Pr2NiGa12 (P4/nbm)

The starting structure is Materials Project mp-1194385.

Method
VASP relaxed the atoms and the lattice in PBE, with PBE PAW potentials (Ni_pv, Ga_d, Pr_3), a 520 eV cutoff, Gaussian smearing of 0.1 eV and 4×4×2 k-points along the computed cell's own vectors. The spins are collinear and spin–orbit coupling is left out, so no moment has an orbital part. An atom's moment is the part within a sphere round it, so the atoms' moments needn't add up to the cell's.

Computing times, on virtual CPUs of a shared Intel Xeon server
Method | k-points | Work | Runs | Total CPU time
PBE (VASP) | 4×4×2 | 1 cell of 30 atoms, relaxed | 4 | 8.4 h
A total includes any relaxation, mostly from another method's geometry, and further runs for band edges, spin states, other properties or references, whose cells and meshes can differ.

The 4f electrons of Pr are frozen in the core, as in Pr³⁺, so no computed moment includes theirs. By Hund's rules the free ion has 3.2 μB, from spin and orbit together, and a crystal's field can lower that. The PBE formation energy is against the pure elements, each relaxed by the same method, and has no fitted corrections. In a test on known compounds, such values lay typically 0.05 eV per atom from measured enthalpies, and over 0.18 in one case of ten. It doesn't show whether the crystal is stable against other compounds.

Structure
The crystal is tetragonal (P4/nbm). Its 30-atom cell in extended XYZ format, in Å:
30
Lattice="6.1131 0 0 0 6.1131 0 0 0 15.4475" pbc="T T T"
Ni 3.057 0 0
Ni 0 3.057 0
Ga 0 0 2.826
Ga 3.057 3.057 2.826
Ga 3.057 3.057 12.622
Ga 0 0 12.622
Ga 0 0 5.303
Ga 3.057 3.057 5.303
Ga 3.057 3.057 10.145
Ga 0 0 10.145
Ga 1.53 4.587 14.159
Ga 4.587 4.583 14.159
Ga 1.526 1.53 14.159
Ga 4.583 1.526 14.159
Ga 1.526 4.583 1.288
Ga 4.583 4.587 1.288
Ga 1.53 1.526 1.288
Ga 4.587 1.53 1.288
Ga 2.019 5.076 6.651
Ga 5.076 4.094 6.651
Ga 1.037 2.019 6.651
Ga 4.094 1.037 6.651
Ga 1.037 4.094 8.797
Ga 4.094 5.076 8.797
Ga 2.019 1.037 8.797
Ga 5.076 2.019 8.797
Pr 3.057 0 3.74
Pr 0 3.057 3.74
Pr 0 3.057 11.708
Pr 3.057 0 11.708

Spin moments in μB, without the 4f electrons of Pr, in the same order of atoms:
PBE: 0.00 0.00 0.00 0.00 0.00 0.00 0.00 0.00 0.00 0.00 0.00 0.00 0.00 0.00 0.00 0.00 0.00 0.00 0.00 0.00 0.00 0.00 0.00 0.00 0.00 0.00 0.00 0.00 0.00 0.00

Results
Net spin moment of the 30-atom cell, without the 4f electrons of Pr: PBE gives 0.00 μB
Formation energy: PBE gives −0.400 eV/atom
Volume: PBE gives 19.24 Å³ per atom

In PBE the state given has no atom with a moment of 0.1 μB or more, and no gap or one of under 0.1 eV. Its spins started with sizes of 1.5 μB on Ni. The crystal was first relaxed from a start with parallel spins, and one other pattern of signs was then tried at that geometry. That ended with much the same moments as the first. An order that wasn't tried may lie lower. The relaxation kept the symmetry of the atoms and their starting spins. Any distortions of under 0.02 Å were then averaged out.